Na2ZnCrF7 (Imma)

The starting structure is that of Na2MgGaF7 (Imma), with Ga replaced by Cr, and Mg replaced by Zn.

Method
VASP relaxed the atoms and the lattice in PBE+U, with PBE PAW potentials (F, Na_pv, Cr_pv, Zn), a 520 eV cutoff, Gaussian smearing of 0.05 eV, U = 3.7 eV on Cr d and 4×4×4 k-points along the computed cell's own vectors. r2SCAN was run once at that geometry, with no U, from the same starting spins. Its potential for Cr has the 3p shell in the core. The spins are collinear and spin–orbit coupling is left out, so no moment has an orbital part. An atom's moment is the part within a sphere round it, so the atoms' moments needn't add up to the cell's. In a test, such moments on V to Ni lay typically 0.2 to 0.4 μB from measured ordered moments. In a test, a search of spin orders like the one below ended with antiparallel spins for three in four known antiferromagnets, and with parallel ones for seven in eight ferromagnets.

Computing times, on virtual CPUs of a shared Intel Xeon server
Method | k-points | Work | Runs | Total CPU time
PBE+U (VASP) | 4×4×4 | 1 cell of 22 atoms, relaxed | 3 | 95 min
r2SCAN (VASP) | 4×4×4 | 1 cell of 22 atoms, fixed geometry | 1 | 72 min
A total includes any relaxation, mostly from another method's geometry, and further runs for band edges, spin states, other properties or references, whose cells and meshes can differ.

The PBE+U formation energy is against the pure elements, each relaxed by the same method but with no U on Cr. It includes the fitted corrections of Wang et al. (2021) that the Materials Project uses: −0.462 eV for each F and −1.999 eV for each Cr. In a test on known compounds, such values lay typically 0.05 eV per atom from measured enthalpies, and over 0.18 in one case of ten. It doesn't show whether the crystal is stable against other compounds.

Structure
The crystal is orthorhombic (Imma). Its 22-atom cell in fractional coordinates:
a, b, c = 7.448, 7.448, 7.448 Å; α, β, γ = 121.1°, 90.17°, 118.72°
F 0.3176 0.7289 0.5887
F 0.6402 0.7289 0.9113
F 0.0549 0.6381 0.8134
F 0.3247 0.2416 0.6866
F 0.3247 0.6381 0.0831
F 0.0549 0.2416 0.4169
F 0.9451 0.7584 0.5831
F 0.6753 0.3619 0.9169
F 0.6753 0.7584 0.3134
F 0.9451 0.3619 0.1866
F 0.1053 0.8553 0.25
F 0.6824 0.2711 0.4113
F 0.3598 0.2711 0.0887
F 0.8947 0.1447 0.75
Na 0.5 0 0.5
Na 0 0 0
Na 0.5 0.5 0.5
Na 0.5 0 0
Cr 0 0.5 0.5
Cr 0.5 0.5 0
Zn 0 0 0.5
Zn 0 0.5 0

Spin moments in μB, in the same order of atoms:
PBE+U: 0.00 0.00 0.00 0.00 0.00 0.00 0.00 0.00 0.00 0.00 0.00 0.00 0.00 0.00 0.00 0.00 0.00 0.00 2.92 2.92 0.00 0.00
r2SCAN: 0.01 0.01 0.01 0.01 0.01 0.01 0.01 0.01 0.01 0.01 0.00 0.01 0.01 0.00 0.00 0.00 0.00 0.00 2.88 2.88 0.00 0.00

Results
Property | Method and value
Net spin moment of the 22-atom cell | PBE+U gives 6.00 μB, r2SCAN gives 5.99 μB
Formation energy | PBE+U gives −2.952 eV/atom
Volume | PBE+U gives 13.29 Å³ per atom

In PBE+U the state given has parallel spins, and a gap at the computed k-points. Its spins started with sizes of 4 μB on Cr. The crystal was first relaxed from a start with parallel spins, and one other pattern of signs was then tried at that geometry. The first state is the one given. The other had antiparallel spins that cancel, and lay within 1 meV per atom of Cr of it, above or below. So small a difference leaves the true order open. The relaxation kept the symmetry of the atoms and their starting spins. Any distortions of under 0.02 Å were then averaged out.